Relaxed structures: Ta2RhC

One point defect at a time was put into Ta2RhC: C vacancy; Rh vacancy; Ta vacancy. The perfect cell has 28 atoms. Its lattice was held, and the atoms relaxed.

A neutral C vacancy in Ta2RhC (R-3m), 28-atom cell, relaxed in r2SCAN:
{"group": "R-3", "cell": {"a": 8.114, "c": 20.348}, "sites": [["C", "18f", 0.0479, 0.2385, 0.1667], ["Rh", "3a", 0, 0, 0], ["Rh", "18f", 0.0484, 0.2424, 0.6674], ["Ta", "6c", 0, 0, 0.2284], ["Ta", "18f", 0.0467, 0.2383, 0.8943], ["Ta", "18f", 0.047, 0.2356, 0.437]]}

A neutral C vacancy in Ta2RhC (R-3m), 28-atom cell, relaxed in PBEsol:
{"group": "R-3", "cell": {"a": 8.067, "c": 20.274}, "sites": [["C", "18f", 0.0482, 0.8092, 0.6667], ["Rh", "3b", 0, 0, 0.5], ["Rh", "18f", 0.0486, 0.8065, 0.1673], ["Ta", "6c", 0, 0, 0.2718], ["Ta", "18f", 0.047, 0.8087, 0.3943], ["Ta", "18f", 0.0471, 0.8114, 0.937]]}

A neutral Rh vacancy in Ta2RhC (R-3m), 28-atom cell, relaxed in r2SCAN:
{"group": "R-3", "cell": {"a": 8.114, "c": 20.348}, "sites": [["C", "3b", 0, 0, 0.5], ["C", "18f", 0.0456, 0.2375, 0.1672], ["Rh", "18f", 0.0436, 0.2362, 0.6667], ["Ta", "6c", 0, 0, 0.2284], ["Ta", "18f", 0.0457, 0.2383, 0.4386], ["Ta", "18f", 0.0476, 0.2378, 0.8964]]}

A neutral Rh vacancy in Ta2RhC (R-3m), 28-atom cell, relaxed in PBEsol:
{"group": "R-3", "cell": {"a": 8.067, "c": 20.274}, "sites": [["C", "3b", 0, 0, 0.5], ["C", "18f", 0.0456, 0.8082, 0.167], ["Rh", "18f", 0.0435, 0.808, 0.6667], ["Ta", "6c", 0, 0, 0.2281], ["Ta", "18f", 0.046, 0.8076, 0.4387], ["Ta", "18f", 0.0476, 0.809, 0.8963]]}

A neutral Ta vacancy in Ta2RhC (R-3m), 28-atom cell, relaxed in r2SCAN:
{"group": "R3", "cell": {"a": 8.114, "c": 20.348}, "sites": [["C", "3a", 0, 0, 0.6426], ["C", "9b", 0.0462, 0.2375, 0.3094], ["C", "9b", 0.138, 0.715, 0.6431], ["Rh", "3a", 0, 0, 0.1426], ["Rh", "9b", 0.058, 0.4498, 0.4747], ["Rh", "9b", 0.1338, 0.702, 0.143], ["Ta", "3a", 0, 0, 0.3711], ["Ta", "9b", 0.0458, 0.2309, 0.0349], ["Ta", "9b", 0.0528, 0.2425, 0.5818], ["Ta", "9b", 0.138, 0.7129, 0.9149], ["Ta", "9b", 0.1504, 0.7208, 0.3747]]}

A neutral Ta vacancy in Ta2RhC (R-3m), 28-atom cell, relaxed in PBEsol:
{"group": "R3", "cell": {"a": 8.067, "c": 20.274}, "sites": [["C", "3a", 0, 0, 0.9289], ["C", "9b", 0.0481, 0.8059, 0.5951], ["C", "9b", 0.142, 0.4289, 0.9287], ["Rh", "3a", 0, 0, 0.4287], ["Rh", "9b", 0.038, 0.8019, 0.0951], ["Rh", "9b", 0.1204, 0.3961, 0.43], ["Ta", "3a", 0, 0, 0.2003], ["Ta", "9b", 0.0467, 0.805, 0.323], ["Ta", "9b", 0.0537, 0.8167, 0.8639], ["Ta", "9b", 0.1436, 0.4243, 0.6563], ["Ta", "9b", 0.1477, 0.435, 0.2028]]}
